Relaxed structures: Ta3TiC4

In Ta3TiC4, every Ti atom was replaced by Zr or Nb. Each began in the structure of Ta3TiC4, and the atoms and the lattice relaxed within its symmetry.

Ta3TiC4 (Cmmm), relaxed in MS2 (VASP):
{"group": "Cmmm", "cell": {"a": 6.247, "b": 8.845, "c": 3.124}, "sites": [["C", "4g", 0.2472, 0.5, 0], ["C", "4j", 0, 0.2518, 0.5], ["Ta", "2d", 0, 0, 0.5], ["Ta", "4e", 0.25, 0.25, 0], ["Ti", "2c", 0, 0.5, 0.5]]}

Ta3ZrC4 (Cmmm), relaxed in r2SCAN (VASP):
{"group": "Cmmm", "cell": {"a": 6.401, "b": 9.046, "c": 3.193}, "sites": [["C", "4g", 0.2411, 0, 0], ["C", "4j", 0, 0.2458, 0.5], ["Ta", "2d", 0, 0, 0.5], ["Ta", "4e", 0.25, 0.25, 0], ["Zr", "2c", 0, 0.5, 0.5]]}

Ta3ZrC4 (Cmmm), relaxed in PBEsol (VASP):
{"group": "Cmmm", "cell": {"a": 6.36, "b": 8.988, "c": 3.174}, "sites": [["C", "4g", 0.2415, 0, 0], ["C", "4j", 0, 0.246, 0.5], ["Ta", "2d", 0, 0, 0.5], ["Ta", "4e", 0.25, 0.25, 0], ["Zr", "2c", 0, 0.5, 0.5]]}

Ta3ZrC4 (Cmmm), relaxed in MS2 (VASP):
{"group": "Cmmm", "cell": {"a": 6.372, "b": 9.007, "c": 3.18}, "sites": [["C", "4g", 0.2413, 0, 0], ["C", "4j", 0, 0.246, 0.5], ["Ta", "2d", 0, 0, 0.5], ["Ta", "4e", 0.25, 0.25, 0], ["Zr", "2c", 0, 0.5, 0.5]]}

Ta3NbC4 (Cmmm), relaxed in MS2 (VASP):
{"group": "Cmmm", "cell": {"a": 6.309, "b": 8.907, "c": 3.156}, "sites": [["C", "4g", 0.2456, 0, 0], ["C", "4j", 0, 0.2478, 0.5], ["Nb", "2c", 0, 0.5, 0.5], ["Ta", "2d", 0, 0, 0.5], ["Ta", "4e", 0.25, 0.25, 0]]}

Ta3ZrC4 (Cmmm), held on the lattice of Ta3TiC4, relaxed in r2SCAN (VASP):
{"group": "Cmmm", "cell": {"a": 6.273, "b": 8.879, "c": 3.137}, "sites": [["C", "4g", 0.2417, 0, 0], ["C", "4j", 0, 0.2462, 0.5], ["Ta", "2d", 0, 0, 0.5], ["Ta", "4e", 0.25, 0.25, 0], ["Zr", "2c", 0, 0.5, 0.5]]}

Ta3ZrC4 (Cmmm), held on the lattice of Ta3TiC4, relaxed in PBEsol (VASP):
{"group": "Cmmm", "cell": {"a": 6.234, "b": 8.824, "c": 3.12}, "sites": [["C", "4g", 0.2421, 0, 0], ["C", "4j", 0, 0.2463, 0.5], ["Ta", "2d", 0, 0, 0.5], ["Ta", "4e", 0.25, 0.25, 0], ["Zr", "2c", 0, 0.5, 0.5]]}

Ta3ZrC4 (Cmmm), held on the lattice of Ta3TiC4, relaxed in MS2 (VASP):
{"group": "Cmmm", "cell": {"a": 6.248, "b": 8.846, "c": 3.124}, "sites": [["C", "4g", 0.2419, 0, 0], ["C", "4j", 0, 0.2463, 0.5], ["Ta", "2d", 0, 0, 0.5], ["Ta", "4e", 0.25, 0.25, 0], ["Zr", "2c", 0, 0.5, 0.5]]}
